Computed properties of HfPd2Au (P4/mmm)

The starting structure is a calculated one from the Alexandria database (agm001140506).

The geometry is from r2SCAN (our DFT code, 500 eV cutoff) under symmetry constraints. Single-point runs followed with the hybrid HSE06 (our DFT code). Values from PBEsol (our DFT code) and the machine-learned potential MACE-MPA-0 follow a separate relaxation.

Computing times, on virtual CPUs of a shared AMD EPYC server
Method | k-points | One run
r2SCAN (our DFT code) | 11×11×7 | 29 s on 1 CPU
r2SCAN (VASP) | 11×11×7 | not given
PBEsol (our DFT code) | 11×11×7 | 24 s on 1 CPU
r2SCAN+SOC (our DFT code) | 11×11×7 | 64 s on 1 CPU
TM (VASP) | 11×11×7 | not given
HSE06 (our DFT code) | 10×10×7 | 37 s on 6 CPUs
HSE12s (our DFT code) | 10×10×7 | 38 s on 6 CPUs
MACE-MPA-0 | n/a | under 1 s on 1 CPU
One run is the wall time to compute the 4-atom cell from scratch, at fixed geometry with those k-points, plus any analysis of its bands, orbitals and charges, which differs between methods.

The Fermi velocity is from interpolated bands, which at times puts it 10 to 20% too low. HSE06 tends to make a metal's bands too wide and its moments too large, so a GGA is often nearer to measurement. The density of states is a broadened average over interpolated bands, and can be 20% or more from the value at the Fermi level itself.

Property | Method and value
Formation energy (eV/atom) | r2SCAN gives −0.683, PBEsol gives −0.666, MACE-MPA-0 gives −0.652
Volume per atom (Å³) | r2SCAN gives 16.96, PBEsol gives 16.58, MACE-MPA-0 gives 17.33
Bulk modulus (GPa) | PBEsol gives 183, MACE-MPA-0 gives 164
Density of states at E_F (states/eV per atom) | r2SCAN gives 0.31, HSE06 gives 0.25, PBEsol gives 0.33
Shear modulus (GPa) | PBEsol gives 60, MACE-MPA-0 gives 54
Highest phonon at Γ (cm⁻¹) | PBEsol gives 198, MACE-MPA-0 gives 168
Mean Fermi velocity (10⁵ m/s) | r2SCAN gives 6.6, HSE06 gives 8.3, PBEsol gives 6.1

It has no band gap in r2SCAN. It has none in HSE06 or HSE12s either.

At 0 K, PBEsol finds no imaginary vibration at the zone centre.

data_HfPd2Au
_symmetry_space_group_name_H-M 'P4/mmm'
_symmetry_Int_Tables_number 123
_cell_length_a 3.447
_cell_length_b 3.447
_cell_length_c 5.707
_cell_angle_alpha 90
_cell_angle_beta 90
_cell_angle_gamma 90
loop_
_atom_site_label
_atom_site_fract_x
_atom_site_fract_y
_atom_site_fract_z
Pd1 0.5 0.5 0.2471
Hf1 0 0 0
Au1 0 0 0.5